Trigonal CoNiAsP from first principles

This crystal was modelled from CoNiAs2 (P-3m1; itself made from NiAs by substitution) by making a 1 + 1 superlattice of As and P (0001) planes.

How was it computed?
PBE: plane-wave DFT, gave the structure
SevenNet-0: machine-learned potential, relaxed for itself
r2SCAN: meta-GGA DFT, relaxed for itself

Computing times, on virtual CPUs of a shared Intel Xeon (Granite Rapids) server
Method | k-points | One run
PBE | 11×11×7 | 34 s on 1 CPU
r2SCAN | 11×11×7 | 96 s on 1 CPU
SevenNet-0 | n/a | under 1 s on 1 CPU
One run is the wall time to compute the 4-atom cell from scratch, at fixed geometry with those k-points, plus any analysis of its bands, orbitals and charges, which differs between methods.

A machine-learned potential finds that this structure, once disturbed, distorts and gains at least 28 meV per atom. The density of states is a broadened average over interpolated bands, and can be 20% or more from the value at the Fermi level itself. The properties listed below are for a state with no moment on Co or Ni. The formation energy's elemental references include orthorhombic P.

Where are the atoms?
The crystal is trigonal (P3m1). Its primitive cell in POSCAR format:
CoNiAsP
1.0
3.4947 0 0
-1.7473 3.0265 0
0 0 4.9951
Co Ni P As
1 1 1 1
Direct
0 0 0.0136
0 0 0.493
0.3333 0.6667 0.2354
0.6667 0.3333 0.758

What is known of its stability?
At 0 K, PBE finds no imaginary vibration at the zone centre, though SevenNet-0 finds it unstable, with imaginary vibration in a supercell of 32 atoms (down to 58i cm⁻¹).

What does the calculation predict?
Method | Formation energy (eV/atom) | Volume per atom (Å³) | Bulk modulus (GPa) | Density of states within 0.4 eV of E_F (states/eV per atom)
PBE | −0.342 | 13.21 | n/a | 0.63
SevenNet-0 | −0.420 | 13.05 | 167 | n/a
r2SCAN | n/a | 12.90 | n/a | 0.57

It has no band gap in PBE, and the states at the Fermi level are mainly Co d and Ni d.